Relaxed structures: Rb2CoF4

In Rb2CoF4, the spins of the Co atoms were started parallel, alternating in sign from one plane of Co to the next, or absent. The atoms, the lattice and the sizes of the moments relaxed in each state.

Rb2CoF4 (I4/mmm), spins ferromagnetic, relaxed in PBEsol (GPAW):
{"group": "I4/mmm", "cell": {"a": 4.094, "c": 13.664}, "sites": [["Co", "2a", 0, 0, 0], ["F", "4c", 0, 0.5, 0], ["F", "4e", 0, 0, 0.1484], ["Rb", "4e", 0, 0, 0.3543]]}

Rb2CoF4 (I4/mmm), spins alternating (001) planes, relaxed in PBEsol (GPAW):
{"group": "I4/mmm", "cell": {"a": 4.094, "c": 13.67}, "sites": [["Co", "2a", 0, 0, 0], ["F", "4c", 0, 0.5, 0], ["F", "4e", 0, 0, 0.1483], ["Rb", "4e", 0, 0, 0.3543]]}

Rb2CoF4 (I4/mmm), spins alternating (110) planes, relaxed in PBEsol (GPAW):
{"group": "I4/mmm", "cell": {"a": 4.132, "c": 13.503}, "sites": [["Co", "2a", 0, 0, 0], ["F", "4c", 0, 0.5, 0], ["F", "4e", 0, 0, 0.1474], ["Rb", "4e", 0, 0, 0.3559]]}

Rb2CoF4 (started in I4/mmm), spins alternating (101) planes, relaxed in PBEsol (GPAW):
{"group": "Immm", "cell": {"a": 4.06, "b": 4.134, "c": 13.644}, "sites": [["Co", "2a", 0, 0, 0], ["F", "2b", 0, 0.5, 0.5], ["F", "2d", 0, 0.5, 0], ["F", "4i", 0, 0, 0.1481], ["Rb", "4i", 0, 0, 0.3544]]}

Rb2CoF4 (I4/mmm), no spin, relaxed in PBEsol (GPAW):
{"group": "I4/mmm", "cell": {"a": 4.049, "c": 13.418}, "sites": [["Co", "2a", 0, 0, 0], ["F", "4c", 0, 0.5, 0], ["F", "4e", 0, 0, 0.1436], ["Rb", "4e", 0, 0, 0.3555]]}
